Relaxed structures: AgOF

The outermost plane of Ag on both faces of a (010) film of AgOF was replaced by Cu or Au. The film has 24 atoms in its cell. They relaxed, at the in-plane lattice that an earlier step gave it.

A (010) film of AgOF, about 10 Å thick (on the ordered crystal's own axes), relaxed in PBEsol (GPAW) (doubtful: the cell's symmetry or starting geometry may have kept it from a lower structure):
24
Lattice="7.54 0.0007 0 -0.9766 4.7483 0 0 0 20.1658" pbc="T T F"
F 2.64 0.962 6.359
F 3.927 3.727 6.362
Ag 4.754 1.45 6.532
Ag 1.811 3.247 6.535
O 6.838 1.756 6.678
O -0.275 2.957 6.679
O 0.225 0.582 8.299
O 6.341 4.147 8.303
Ag 2.291 0.897 8.771
Ag 4.271 3.853 8.77
F 4.507 1.415 9.032
F 2.056 3.338 9.033
F 2.546 0.957 11.134
F 4.021 3.782 11.133
Ag 4.763 1.475 11.395
Ag 1.805 3.268 11.395
O 6.829 1.79 11.867
O -0.264 2.973 11.863
O 0.215 0.616 13.488
O 6.352 4.163 13.486
Ag 2.299 0.922 13.633
Ag 4.266 3.873 13.631
F 4.413 1.411 13.807
F 2.149 3.394 13.804

A (010) film of AgOF, about 10 Å thick (on the ordered crystal's own axes), relaxed in r2SCAN (our DFT code) (doubtful: the cell's symmetry or starting geometry may have kept it from a lower structure):
24
Lattice="7.54 0.0007 0 -0.9766 4.7483 0 0 0 20.1658" pbc="T T F"
F 2.588 0.952 6.366
F 3.977 3.753 6.367
Ag 4.731 1.453 6.485
Ag 1.833 3.255 6.487
O 6.84 1.761 6.667
O -0.277 2.956 6.668
O 0.216 0.581 8.294
O 6.351 4.144 8.297
Ag 2.29 0.894 8.795
Ag 4.273 3.847 8.793
F 4.529 1.415 8.991
F 2.034 3.327 8.993
F 2.524 0.957 11.175
F 4.043 3.793 11.173
Ag 4.763 1.479 11.371
Ag 1.804 3.274 11.373
O 6.838 1.791 11.872
O -0.274 2.977 11.868
O 0.214 0.611 13.499
O 6.354 4.164 13.498
Ag 2.322 0.919 13.681
Ag 4.244 3.865 13.679
F 4.465 1.421 13.799
F 2.099 3.368 13.799

A (010) film of AgOF, about 10 Å thick (on the ordered crystal's own axes), relaxed in vdW-DF-cx (SIESTA) (doubtful: the cell's symmetry or starting geometry may have kept it from a lower structure):
24
Lattice="7.54 0.0007 0 -0.9766 4.7483 0 0 0 20.1658" pbc="T T F"
F 2.549 0.946 6.337
F 4.016 3.752 6.335
Ag 4.725 1.433 6.476
Ag 1.839 3.269 6.478
O 6.856 1.733 6.711
O -0.292 2.97 6.714
O 0.197 0.597 8.392
O 6.371 4.117 8.397
Ag 2.323 0.916 8.777
Ag 4.24 3.823 8.774
F 4.579 1.416 8.998
F 1.984 3.326 8.999
F 2.475 0.956 11.168
F 4.092 3.794 11.167
Ag 4.731 1.456 11.389
Ag 1.837 3.297 11.392
O 6.857 1.775 11.774
O -0.294 3.003 11.769
O 0.197 0.639 13.454
O 6.368 4.15 13.452
Ag 2.328 0.939 13.69
Ag 4.238 3.851 13.688
F 4.504 1.426 13.829
F 2.061 3.369 13.831

A (010) film of AgOF, about 10 Å thick (on the ordered crystal's own axes), with Au for the outermost Ag, relaxed in PBEsol (GPAW):
24
Lattice="7.54 0.0007 0 -0.9766 4.7483 0 0 0 20.4269" pbc="T T F"
F 3.559 2.52 6.119
F 1.811 4.623 6.352
Au 4.759 0.418 6.517
O 6.769 0.702 6.553
Au 1.609 2.178 6.637
O -0.324 1.782 7.139
O 6.204 4.329 8.352
Ag 4.15 3.822 8.807
O 0.099 0.609 8.904
Ag 2.236 0.928 8.958
F 4.389 1.506 9.164
F 2.001 3.435 9.279
F 4.076 3.685 11.148
F 2.664 0.867 11.263
Ag 4.818 1.444 11.469
O 6.954 1.764 11.523
Ag 1.926 3.298 11.619
O -0.127 2.792 12.075
O 7.377 0.59 13.288
Au 5.445 0.194 13.79
O 0.285 1.67 13.873
Au 2.295 1.954 13.91
F 4.266 2.497 14.075
F 2.517 4.601 14.307

A (010) film of AgOF, about 10 Å thick (on the ordered crystal's own axes), with Au for the outermost Ag, relaxed in r2SCAN (our DFT code):
24
Lattice="7.54 0.0007 0 -0.9766 4.7483 0 0 0 20.4269" pbc="T T F"
F 3.459 2.53 6.119
F 1.856 4.677 6.444
Au 4.779 0.436 6.51
O 6.755 0.713 6.523
Au 1.543 2.19 6.629
O -0.356 1.797 7.127
O 6.208 4.32 8.341
Ag 4.141 3.793 8.787
O 0.064 0.604 8.904
Ag 2.214 0.93 8.963
F 4.396 1.478 9.152
F 1.977 3.423 9.288
F 4.099 3.698 11.139
F 2.658 0.894 11.275
Ag 4.839 1.443 11.464
O 6.99 1.768 11.523
Ag 1.936 3.327 11.64
O -0.131 2.801 12.086
O 7.41 0.575 13.3
Au 5.511 0.182 13.798
O 0.298 1.659 13.904
Au 2.274 1.936 13.917
F 4.221 2.443 13.983
F 2.618 4.591 14.308

A (010) film of AgOF, about 10 Å thick (on the ordered crystal's own axes), with Au for the outermost Ag, relaxed in vdW-DF-cx (SIESTA):
24
Lattice="7.54 0.0007 0 -0.9766 4.7483 0 0 0 20.4269" pbc="T T F"
F 3.519 2.727 6.256
F 2.644 0.058 6.447
Au 4.668 0.576 6.518
O 6.701 0.832 6.525
Au 1.516 2.372 6.705
O 7.113 1.919 7.188
O 6.173 4.372 8.27
Ag 4.087 3.766 8.758
O 0.011 0.66 8.902
Ag 2.211 0.921 8.977
F 4.44 1.451 9.121
F 1.881 3.39 9.294
F 4.195 3.73 11.133
F 2.613 0.921 11.306
Ag 4.842 1.452 11.45
O 7.043 1.712 11.525
Ag 1.99 3.354 11.668
O -0.096 2.749 12.157
O -0.06 0.453 13.239
Au 5.538 0 13.722
O 0.353 1.541 13.902
Au 2.385 1.796 13.909
F 4.41 2.314 13.98
F 2.558 4.393 14.171
